Relaxed structures: W2Mo2S5Se3

Biaxial strain was applied to W2Mo2S5Se3 in the (0001) plane. Positive strain is tensile. The atoms and the rest of the lattice relaxed, so that the only stress is the imposed one.

W2Mo2S5Se3 (P3m1), relaxed in PBE+D3(BJ) (VASP):
{"group": "P3m1", "cell": {"a": 3.198, "c": 24.676}, "sites": [["Mo", "1a", 0, 0, 0.1221], ["Mo", "1c", "2/3", "1/3", 0.8787], ["S", "1a", 0, 0, 0.4374], ["S", "1a", 0, 0, 0.8159], ["S", "1a", 0, 0, 0.9415], ["S", "1c", "2/3", "1/3", 0.0593], ["S", "1c", "2/3", "1/3", 0.1848], ["Se", "1a", 0, 0, 0.3047], ["Se", "1c", "2/3", "1/3", 0.5573], ["Se", "1c", "2/3", "1/3", 0.6966], ["W", "1a", 0, 0, 0.627], ["W", "1c", "2/3", "1/3", 0.3747]]}

W2Mo2S5Se3 (P3m1), -3% biaxial strain in the (0001) plane, relaxed in PBE+D3(BJ) (VASP):
{"group": "P3m1", "cell": {"a": 3.102, "c": 24.945}, "sites": [["Mo", "1a", 0, 0, 0.122], ["Mo", "1c", "2/3", "1/3", 0.8788], ["S", "1a", 0, 0, 0.4381], ["S", "1a", 0, 0, 0.8154], ["S", "1a", 0, 0, 0.9422], ["S", "1c", "2/3", "1/3", 0.0586], ["S", "1c", "2/3", "1/3", 0.1854], ["Se", "1a", 0, 0, 0.3038], ["Se", "1c", "2/3", "1/3", 0.5565], ["Se", "1c", "2/3", "1/3", 0.6974], ["W", "1a", 0, 0, 0.627], ["W", "1c", "2/3", "1/3", 0.3746]]}

W2Mo2S5Se3 (P3m1), -1.5% biaxial strain in the (0001) plane, relaxed in PBE+D3(BJ) (VASP):
{"group": "P3m1", "cell": {"a": 3.15, "c": 24.807}, "sites": [["Mo", "1a", 0, 0, 0.122], ["Mo", "1c", "2/3", "1/3", 0.8788], ["S", "1a", 0, 0, 0.4378], ["S", "1a", 0, 0, 0.8157], ["S", "1a", 0, 0, 0.9418], ["S", "1c", "2/3", "1/3", 0.0589], ["S", "1c", "2/3", "1/3", 0.1851], ["Se", "1a", 0, 0, 0.3043], ["Se", "1c", "2/3", "1/3", 0.5569], ["Se", "1c", "2/3", "1/3", 0.697], ["W", "1a", 0, 0, 0.627], ["W", "1c", "2/3", "1/3", 0.3747]]}

W2Mo2S5Se3 (P3m1), +1.5% biaxial strain in the (0001) plane, relaxed in PBE+D3(BJ) (VASP):
{"group": "P3m1", "cell": {"a": 3.246, "c": 24.55}, "sites": [["Mo", "1a", 0, 0, 0.1221], ["Mo", "1c", "2/3", "1/3", 0.8787], ["S", "1a", 0, 0, 0.4371], ["S", "1a", 0, 0, 0.8162], ["S", "1a", 0, 0, 0.9411], ["S", "1c", "2/3", "1/3", 0.0596], ["S", "1c", "2/3", "1/3", 0.1845], ["Se", "1a", 0, 0, 0.3051], ["Se", "1c", "2/3", "1/3", 0.5577], ["Se", "1c", "2/3", "1/3", 0.6962], ["W", "1a", 0, 0, 0.627], ["W", "1c", "2/3", "1/3", 0.3748]]}

W2Mo2S5Se3 (P3m1), +3% biaxial strain in the (0001) plane, relaxed in PBE+D3(BJ) (VASP):
{"group": "P3m1", "cell": {"a": 3.294, "c": 24.413}, "sites": [["Mo", "1a", 0, 0, 0.1222], ["Mo", "1c", "2/3", "1/3", 0.8786], ["S", "1a", 0, 0, 0.4369], ["S", "1a", 0, 0, 0.8163], ["S", "1a", 0, 0, 0.9408], ["S", "1c", "2/3", "1/3", 0.06], ["S", "1c", "2/3", "1/3", 0.1844], ["Se", "1a", 0, 0, 0.3056], ["Se", "1c", "2/3", "1/3", 0.5579], ["Se", "1c", "2/3", "1/3", 0.6956], ["W", "1a", 0, 0, 0.6267], ["W", "1c", "2/3", "1/3", 0.375]]}

W2Mo2S5Se3 (P3m1), +3% biaxial strain in the (0001) plane, other dimensions held, relaxed in PBE+D3(BJ) (VASP):
{"group": "P3m1", "cell": {"a": 3.294, "c": 24.676}, "sites": [["Mo", "1a", 0, 0, 0.1223], ["Mo", "1c", "2/3", "1/3", 0.8785], ["S", "1a", 0, 0, 0.4364], ["S", "1a", 0, 0, 0.8168], ["S", "1a", 0, 0, 0.9401], ["S", "1c", "2/3", "1/3", 0.0607], ["S", "1c", "2/3", "1/3", 0.1838], ["Se", "1a", 0, 0, 0.3064], ["Se", "1c", "2/3", "1/3", 0.5585], ["Se", "1c", "2/3", "1/3", 0.6949], ["W", "1a", 0, 0, 0.6267], ["W", "1c", "2/3", "1/3", 0.375]]}
